Relaxed structures: ThBi2

Films of ThBi2 with (100) faces were cut to different thicknesses. Each has the bulk's composition, and bare surfaces. The in-plane lattice was held at the bulk's, and all atoms relaxed.

The (100) surface of ThBi2 (P4/nmm), 4.5 Å film, relaxed in r2SCAN:
6
Lattice="4.5423 0 0 0 9.3742 0 0 0 15.2501" pbc="T T F"
Bi 0 4.369 5.665
Bi 2.271 8.958 6.65
Th 2.271 2.902 7.24
Th 0 6.472 8.011
Bi 0 0.416 8.6
Bi 2.271 5.005 9.585

The (100) surface of ThBi2 (P4/nmm), 4.5 Å film, relaxed in PBEsol:
6
Lattice="4.5001 0 0 0 9.1754 0 0 0 15.2501" pbc="T T F"
Bi 0 4.438 5.682
Bi 2.25 8.675 6.699
Th 2.25 2.83 7.119
Th 0 6.346 8.131
Bi 0 0.501 8.551
Bi 2.25 4.738 9.568

The (100) surface of ThBi2 (P4/nmm), 6.8 Å film, relaxed in r2SCAN:
9
Lattice="4.5423 0 0 0 9.3742 0 0 0 17.5001" pbc="T T F"
Bi 2.271 9.205 6.372
Bi 0 3.596 6.571
Th 0 6.773 6.683
Th 2.271 2.59 8.75
Bi 2.271 5.924 8.75
Bi 0 9.351 8.75
Th 0 6.773 10.817
Bi 0 3.596 10.929
Bi 2.271 9.205 11.128

The (100) surface of ThBi2 (P4/nmm), 6.8 Å film, relaxed in PBEsol:
9
Lattice="4.5001 0 0 0 9.1754 0 0 0 17.5001" pbc="T T F"
Bi 2.25 9.051 6.407
Bi 0 3.472 6.576
Th 0 6.619 6.689
Th 2.25 2.536 8.75
Bi 2.25 5.814 8.75
Bi 0 9.171 8.75
Th 0 6.619 10.811
Bi 0 3.472 10.924
Bi 2.25 9.051 11.093

The (100) surface of ThBi2 (P4/nmm), 9.0 Å film, relaxed in r2SCAN:
12
Lattice="4.5423 0 0 0 9.3742 0 0 0 19.7502" pbc="T T F"
Bi 0 3.277 5.956
Bi 2.271 8.499 6.438
Th 0 6.099 7.337
Th 2.271 2.28 8.018
Bi 0 9.124 8.707
Bi 2.271 5.972 9.577
Bi 0 3.402 10.173
Bi 2.271 0.25 11.043
Th 0 7.094 11.732
Th 2.271 3.275 12.413
Bi 0 0.875 13.312
Bi 2.271 6.098 13.794

The (100) surface of ThBi2 (P4/nmm), 9.0 Å film, relaxed in PBEsol:
12
Lattice="4.5001 0 0 0 9.1754 0 0 0 19.7502" pbc="T T F"
Bi 0 3.097 5.942
Bi 2.25 8.281 6.506
Th 0 5.876 7.378
Th 2.25 2.227 8.043
Bi 0 8.908 8.728
Bi 2.25 5.834 9.606
Bi 0 3.342 10.144
Bi 2.25 0.267 11.022
Th 0 6.948 11.707
Th 2.25 3.3 12.372
Bi 0 0.895 13.244
Bi 2.25 6.078 13.808

The (100) surface of ThBi2 (P4/nmm), 11.3 Å film, relaxed in r2SCAN:
15
Lattice="4.5423 0 0 0 9.3742 0 0 0 22.0002" pbc="T T F"
Bi 2.271 9.19 6.322
Bi 0 3.529 6.425
Th 0 6.626 6.816
Bi 0 0.025 8.577
Th 2.271 2.648 8.609
Bi 2.271 5.932 8.912
Bi 2.271 0.112 11
Bi 0 3.451 11
Th 0 6.923 11
Bi 2.271 5.932 13.088
Bi 0 0.025 13.423
Th 2.271 2.648 13.391
Th 0 6.626 15.184
Bi 0 3.529 15.575
Bi 2.271 9.19 15.678

The (100) surface of ThBi2 (P4/nmm), 11.3 Å film, relaxed in PBEsol:
15
Lattice="4.5001 0 0 0 9.1754 0 0 0 22.0002" pbc="T T F"
Bi 2.25 9.039 6.386
Bi 0 3.403 6.458
Th 0 6.482 6.836
Bi 0 0.033 8.623
Th 2.25 2.586 8.639
Bi 2.25 5.831 8.925
Bi 2.25 0.112 11
Bi 0 3.36 11
Th 0 6.758 11
Bi 2.25 5.831 13.075
Bi 0 0.033 13.377
Th 2.25 2.586 13.361
Th 0 6.482 15.165
Bi 0 3.403 15.542
Bi 2.25 9.039 15.614
